Relaxed structures: BaAuGa2

Films of BaAuGa2 with (11-20) faces were cut to different thicknesses. Each has the bulk's composition, and bare surfaces. Indices refer to the conventional cell of the ordered crystal (R-3m). The in-plane lattice was held at the bulk's, and all atoms relaxed.

BaAuGa2 (R-3m), relaxed in PBEsol (GPAW):
{"group": "R-3m", "cell": {"a": 4.391, "c": 17.885}, "sites": [["Au", "3b", 0, 0, 0.5], ["Ba", "3a", 0, 0, 0], ["Ga", "6c", 0, 0, 0.2086]]}

The (11-20) surface of BaAuGa2 (R-3m), 4.4 Å film, relaxed in r2SCAN (VASP):
8
Lattice="6.5901 0.0386 0 -2.9858 7.0215 0 0 0 15.1955" pbc="T T F"
Ga 1.828 2.132 6.368
Ba -1.493 3.511 6.433
Ga 1.777 4.928 6.368
Au 3.295 0.019 6.611
Au 1.802 3.53 8.584
Ba 0 0 8.762
Ga 3.27 1.418 8.828
Ga 0.335 5.643 8.828

The (11-20) surface of BaAuGa2 (R-3m), 4.4 Å film, relaxed in PBEsol (GPAW):
8
Lattice="6.4783 0 0 -2.9761 6.9987 0 0 0 15.1955" pbc="T T F"
Ga 1.784 2.112 6.332
Ga 1.719 4.887 6.332
Ba -1.488 3.499 6.541
Au 3.239 0 6.614
Au 1.751 3.499 8.582
Ba 0 0 8.655
Ga 3.207 1.387 8.864
Ga 0.296 5.611 8.864

The (11-20) surface of BaAuGa2 (R-3m), 6.6 Å film, relaxed in r2SCAN (VASP):
12
Lattice="6.5901 0.0386 0 -2.9858 7.0215 0 0 0 17.391" pbc="T T F"
Ba -1.493 3.511 6.188
Ga 1.868 2.179 6.443
Ga 1.737 4.881 6.443
Au 3.295 0.019 6.776
Ba 0 0 8.695
Ga 3.675 1.773 8.695
Au 1.802 3.53 8.695
Ga -0.07 5.287 8.695
Au 3.295 0.019 10.615
Ga 1.868 2.179 10.948
Ga 1.737 4.881 10.948
Ba -1.493 3.511 11.203

The (11-20) surface of BaAuGa2 (R-3m), 6.6 Å film, relaxed in PBEsol (GPAW):
12
Lattice="6.4783 0 0 -2.9761 6.9987 0 0 0 17.391" pbc="T T F"
Ba -1.488 3.499 6.218
Ga 1.801 2.141 6.431
Ga 1.701 4.858 6.431
Au 3.239 0 6.771
Ba 0 0 8.695
Ga 3.627 1.746 8.695
Au 1.751 3.499 8.695
Ga -0.125 5.253 8.695
Au 3.239 0 10.62
Ga 1.801 2.141 10.96
Ga 1.701 4.858 10.96
Ba -1.488 3.499 11.173

The (11-20) surface of BaAuGa2 (R-3m), 8.8 Å film, relaxed in r2SCAN (VASP):
16
Lattice="6.5901 0.0386 0 -2.9858 7.0215 0 0 0 19.5865" pbc="T T F"
Ba -1.493 3.511 6.212
Ga 1.842 2.242 6.557
Ga 1.762 4.818 6.557
Au 3.295 0.019 6.718
Ba 0 0 8.51
Ga 3.622 1.709 8.677
Ga -0.018 5.351 8.677
Au 1.802 3.53 8.975
Au 3.295 0.019 10.612
Ga 1.475 1.84 10.91
Ga 2.129 5.22 10.91
Ba -1.493 3.511 11.077
Au 1.802 3.53 12.869
Ga 3.255 1.307 13.029
Ga 0.35 5.753 13.029
Ba 0 0 13.374

The (11-20) surface of BaAuGa2 (R-3m), 8.8 Å film, relaxed in PBEsol (GPAW):
16
Lattice="6.4783 0 0 -2.9761 6.9987 0 0 0 19.5865" pbc="T T F"
Ba -1.488 3.499 6.262
Ga 1.797 2.194 6.525
Ga 1.705 4.805 6.525
Au 3.239 0 6.712
Ba 0 0 8.502
Ga 3.569 1.664 8.703
Ga -0.067 5.335 8.703
Au 1.751 3.499 8.919
Au 3.239 0 10.667
Ga 1.421 1.836 10.883
Ga 2.081 5.163 10.883
Ba -1.488 3.499 11.085
Au 1.751 3.499 12.874
Ga 3.193 1.305 13.062
Ga 0.309 5.693 13.062
Ba 0 0 13.325
